Monoclinic FeZn5O6 from first principles

FeZn5O6 was modelled from CoZn5O6 (Cm; itself made from ZnO by substitution) by replacing Co by Fe.

Method
PBE: plane-wave DFT, gave the structure
MACE-MPA-0: machine-learned potential, relaxed for itself
r2SCAN: meta-GGA DFT, relaxed for itself

Computing times, on virtual CPUs of a shared Intel Xeon (Granite Rapids) server
Method | k-points | One run
PBE | 10×10×4 | 1.7 min on 12 CPUs
r2SCAN | 10×10×4 | 78 s on 12 CPUs
HSE06 | 5×5×2 | 3.5 min on 8 CPUs
MACE-MPA-0 | n/a | under 1 s on 1 CPU
One run is the wall time to compute the 12-atom cell from scratch, at fixed geometry with those k-points, plus any analysis of its bands, orbitals and charges, which differs between methods.

The density of states is a broadened average over interpolated bands, and can be 20% or more from the value at the Fermi level itself. The orbitals' densities at the program's own Fermi level add up to more than the PBE density of states. Two such values in three are over 10% too low, and some by half. PBE often misses the gap of magnetic compounds like this one. The spins were started parallel, and another order may lie lower.

Structure
The crystal is monoclinic (Cm). Its primitive cell in POSCAR format:
FeZn5O6
1.0
0 -3.2789 0
-6.0177 1.6394 0.0338
2.021 0 -7.5595
O Fe Zn
6 1 5
Direct
0.4029 0.8058 0.9267
0.6853 0.3707 0.9875
0.0685 0.137 0.2597
0.346 0.6919 0.3185
0.7359 0.4718 0.5954
0.0154 0.0309 0.6516
0.2843 0.5687 0.0592
0.5567 0.1134 0.1097
0.9452 0.8903 0.3897
0.2196 0.4393 0.445
0.612 0.224 0.7237
0.8887 0.7775 0.7726

Properties
Formation energy (eV/atom): PBE gives −1.310
Spin moment per atom (μB): PBE gives 0.35, r2SCAN gives 0.35
Volume per atom (Å³): PBE gives 12.41, MACE-MPA-0 gives 12.56, r2SCAN gives 11.92
Bulk modulus (GPa): MACE-MPA-0 gives 125
Density of states within 0.4 eV of E_F (states/eV per atom): PBE gives 0.24, r2SCAN gives 0.12

It has no band gap in PBE, and the states at the Fermi level are mainly Fe d.

Stability
At 0 K, MACE-MPA-0 finds no imaginary vibration in a supercell of 24 atoms.